Relaxed structures: PbGeSiO6

In PbGeSiO6, every Pb atom was replaced by Zr or Hf. Each began in the structure of PbGeSiO6, and the atoms and the lattice relaxed within its symmetry.

PbGeSiO6 (P2), unstable to distortion according to a learned potential, relaxed in r2SCAN (VASP):
{"group": "P2", "cell": {"a": 5.41, "b": 6.008, "c": 5.516, "beta": 118.22}, "sites": [["Ge", "1b", 0, 0.6724, 0.5], ["O", "2e", 0.1382, 0.5125, 0.799], ["O", "2e", 0.2549, 0.8417, 0.4955], ["O", "2e", 0.3603, 0.1471, 0.2234], ["Pb", "1c", 0.5, 0.3293, 0], ["Si", "1d", 0.5, 0.9955, 0.5]]}

PbGeSiO6 (P2), unstable to distortion according to a learned potential, relaxed in PBE (VASP):
{"group": "P2", "cell": {"a": 5.465, "b": 6.065, "c": 5.582, "beta": 118.21}, "sites": [["Ge", "1b", 0, 0.6724, 0.5], ["O", "2e", 0.137, 0.5139, 0.8], ["O", "2e", 0.2541, 0.8422, 0.4942], ["O", "2e", 0.3584, 0.1459, 0.2231], ["Pb", "1c", 0.5, 0.3287, 0], ["Si", "1d", 0.5, 0.9951, 0.5]]}

PbGeSiO6 (P2), unstable to distortion according to a learned potential, relaxed in SCAN (VASP):
{"group": "P2", "cell": {"a": 5.421, "b": 6.002, "c": 5.511, "beta": 118.14}, "sites": [["Ge", "1b", 0, 0.6713, 0.5], ["O", "2e", 0.1326, 0.5112, 0.8022], ["O", "2e", 0.2612, 0.8432, 0.5073], ["O", "2e", 0.3526, 0.1476, 0.2234], ["Pb", "1c", 0.5, 0.3283, 0], ["Si", "1d", 0.5, 0.9963, 0.5]]}

ZrGeSiO6 (P2), unstable to distortion according to a learned potential, relaxed in r2SCAN (VASP):
{"group": "P2", "cell": {"a": 5.313, "b": 6.123, "c": 5.65, "beta": 116.95}, "sites": [["Ge", "1b", 0, 0.6781, 0.5], ["O", "2e", 0.1822, 0.5162, 0.7779], ["O", "2e", 0.2261, 0.8407, 0.4321], ["O", "2e", 0.4279, 0.1435, 0.2429], ["Si", "1d", 0.5, 0.9915, 0.5], ["Zr", "1c", 0.5, 0.3297, 0]]}

ZrGeSiO6 (P2), unstable to distortion according to a learned potential, relaxed in SCAN (VASP):
{"group": "P2", "cell": {"a": 5.318, "b": 6.129, "c": 5.651, "beta": 116.9}, "sites": [["Ge", "1b", 0, 0.6782, 0.5], ["O", "2e", 0.183, 0.5153, 0.7798], ["O", "2e", 0.226, 0.8416, 0.4293], ["O", "2e", 0.4305, 0.1435, 0.2439], ["Si", "1d", 0.5, 0.9918, 0.5], ["Zr", "1c", 0.5, 0.3291, 0]]}

HfGeSiO6 (P2), unstable to distortion according to a learned potential, relaxed in r2SCAN (VASP):
{"group": "P2", "cell": {"a": 5.313, "b": 6.09, "c": 5.604, "beta": 117.21}, "sites": [["Ge", "1b", 0, 0.6774, 0.5], ["Hf", "1c", 0.5, 0.3298, 0], ["O", "2e", 0.1836, 0.5146, 0.7804], ["O", "2e", 0.2257, 0.8406, 0.4312], ["O", "2e", 0.4273, 0.1451, 0.2406], ["Si", "1d", 0.5, 0.9922, 0.5]]}

HfGeSiO6 (P2), unstable to distortion according to a learned potential, relaxed in SCAN (VASP):
{"group": "P2", "cell": {"a": 5.318, "b": 6.085, "c": 5.595, "beta": 117.25}, "sites": [["Ge", "1b", 0, 0.6773, 0.5], ["Hf", "1c", 0.5, 0.3291, 0], ["O", "2e", 0.1845, 0.5133, 0.7831], ["O", "2e", 0.2255, 0.8416, 0.4283], ["O", "2e", 0.429, 0.1455, 0.2409], ["Si", "1d", 0.5, 0.9928, 0.5]]}
